Relaxed structures: CoNi3SiGe

In CoNi3SiGe, every Si atom was replaced by Ta, Pt or Pb. Each began in the structure of CoNi3SiGe, and the atoms and the lattice relaxed within its symmetry.

CoNi3PtGe (P3m1), held on the lattice of CoNi3SiGe, spin-polarized, relaxed in PBEsol (VASP):
{"group": "P3m1", "cell": {"a": 3.901, "c": 4.974}, "sites": [["Co", "1b", "1/3", "2/3", 0.5659], ["Ge", "1c", "2/3", "1/3", 0.635], ["Ni", "1a", 0, 0, 0.8279], ["Ni", "1b", "1/3", "2/3", 0.0448], ["Ni", "1c", "2/3", "1/3", 0.1059], ["Pt", "1a", 0, 0, 0.3204]]}
